Relaxed structures: Nb6SiC2N3

A uniaxial stress strained Nb6SiC2N3 along [001]. Positive strain is tensile. Indices refer to the conventional cell of the ordered crystal (Amm2). The atoms and the rest of the lattice relaxed, so that the only stress is the imposed one.

Nb6SiC2N3 (Amm2), -0.8% uniaxial strain along [001], relaxed in r2SCAN (VASP):
{"group": "Amm2", "cell": {"a": 5.988, "b": 2.993, "c": 16.157}, "sites": [["C", "2a", 0, 0, 0.8826], ["C", "2b", 0.5, 0, 0.2256], ["N", "2a", 0, 0, 0.2247], ["N", "2a", 0, 0, 0.5541], ["N", "2b", 0.5, 0, 0.8872], ["Nb", "4c", 0.2256, 0, 0.9912], ["Nb", "4c", 0.2421, 0, 0.6755], ["Nb", "4c", 0.2533, 0, 0.333], ["Si", "2b", 0.5, 0, 0.5597]]}

Nb6SiC2N3 (Amm2), -0.8% uniaxial strain along [001], relaxed in PBE (VASP):
{"group": "Amm2", "cell": {"a": 6.002, "b": 2.999, "c": 16.173}, "sites": [["C", "2a", 0, 0, 0.8825], ["C", "2b", 0.5, 0, 0.2256], ["N", "2a", 0, 0, 0.2251], ["N", "2a", 0, 0, 0.5539], ["N", "2b", 0.5, 0, 0.8872], ["Nb", "4c", 0.2253, 0, 0.9912], ["Nb", "4c", 0.2417, 0, 0.6755], ["Nb", "4c", 0.2533, 0, 0.3331], ["Si", "2b", 0.5, 0, 0.5595]]}

Nb6SiC2N3 (Amm2), +0.8% uniaxial strain along [001], relaxed in r2SCAN (VASP):
{"group": "Amm2", "cell": {"a": 5.973, "b": 2.977, "c": 16.418}, "sites": [["C", "2a", 0, 0, 0.1172], ["C", "2b", 0.5, 0, 0.7734], ["N", "2a", 0, 0, 0.4485], ["N", "2a", 0, 0, 0.7749], ["N", "2b", 0.5, 0, 0.1127], ["Nb", "4c", 0.2266, 0, 0.0097], ["Nb", "4c", 0.243, 0, 0.3237], ["Nb", "4c", 0.2532, 0, 0.6671], ["Si", "2b", 0.5, 0, 0.439]]}

Nb6SiC2N3 (Amm2), +0.8% uniaxial strain along [001], relaxed in PBE (VASP):
{"group": "Amm2", "cell": {"a": 5.985, "b": 2.983, "c": 16.434}, "sites": [["C", "2a", 0, 0, 0.1173], ["C", "2b", 0.5, 0, 0.7735], ["N", "2a", 0, 0, 0.4487], ["N", "2a", 0, 0, 0.7744], ["N", "2b", 0.5, 0, 0.1127], ["Nb", "4c", 0.2264, 0, 0.0097], ["Nb", "4c", 0.2426, 0, 0.3237], ["Nb", "4c", 0.2531, 0, 0.6671], ["Si", "2b", 0.5, 0, 0.4391]]}

Nb6SiC2N3 (Amm2), +1.6% uniaxial strain along [001], relaxed in r2SCAN (VASP):
{"group": "Amm2", "cell": {"a": 5.964, "b": 2.971, "c": 16.548}, "sites": [["C", "2a", 0, 0, 0.8828], ["C", "2b", 0.5, 0, 0.2271], ["N", "2a", 0, 0, 0.2254], ["N", "2a", 0, 0, 0.5495], ["N", "2b", 0.5, 0, 0.8875], ["Nb", "4c", 0.2274, 0, 0.9897], ["Nb", "4c", 0.2436, 0, 0.6769], ["Nb", "4c", 0.2531, 0, 0.3329], ["Si", "2b", 0.5, 0, 0.5618]]}

Nb6SiC2N3 (Amm2), +1.6% uniaxial strain along [001], relaxed in PBE (VASP):
{"group": "Amm2", "cell": {"a": 5.977, "b": 2.977, "c": 16.565}, "sites": [["C", "2a", 0, 0, 0.8828], ["C", "2b", 0.5, 0, 0.2271], ["N", "2a", 0, 0, 0.2259], ["N", "2a", 0, 0, 0.5492], ["N", "2b", 0.5, 0, 0.8875], ["Nb", "4c", 0.2272, 0, 0.9898], ["Nb", "4c", 0.2432, 0, 0.677], ["Nb", "4c", 0.253, 0, 0.3329], ["Si", "2b", 0.5, 0, 0.5616]]}

Nb6SiC2N3 (Amm2), +1.6% uniaxial strain along [001], other dimensions held, relaxed in r2SCAN (VASP):
{"group": "Amm2", "cell": {"a": 5.981, "b": 2.984, "c": 16.548}, "sites": [["C", "2a", 0, 0, 0.8828], ["C", "2b", 0.5, 0, 0.2272], ["N", "2a", 0, 0, 0.2253], ["N", "2a", 0, 0, 0.5491], ["N", "2b", 0.5, 0, 0.8875], ["Nb", "4c", 0.2272, 0, 0.9897], ["Nb", "4c", 0.2437, 0, 0.6771], ["Nb", "4c", 0.2531, 0, 0.333], ["Si", "2b", 0.5, 0, 0.5617]]}

Nb6SiC2N3 (Amm2), +1.6% uniaxial strain along [001], other dimensions held, relaxed in PBE (VASP):
{"group": "Amm2", "cell": {"a": 5.995, "b": 2.99, "c": 16.565}, "sites": [["C", "2a", 0, 0, 0.1173], ["C", "2b", 0.5, 0, 0.7729], ["N", "2a", 0, 0, 0.4512], ["N", "2a", 0, 0, 0.7743], ["N", "2b", 0.5, 0, 0.1125], ["Nb", "4c", 0.2271, 0, 0.0102], ["Nb", "4c", 0.2433, 0, 0.3228], ["Nb", "4c", 0.253, 0, 0.667], ["Si", "2b", 0.5, 0, 0.4384]]}
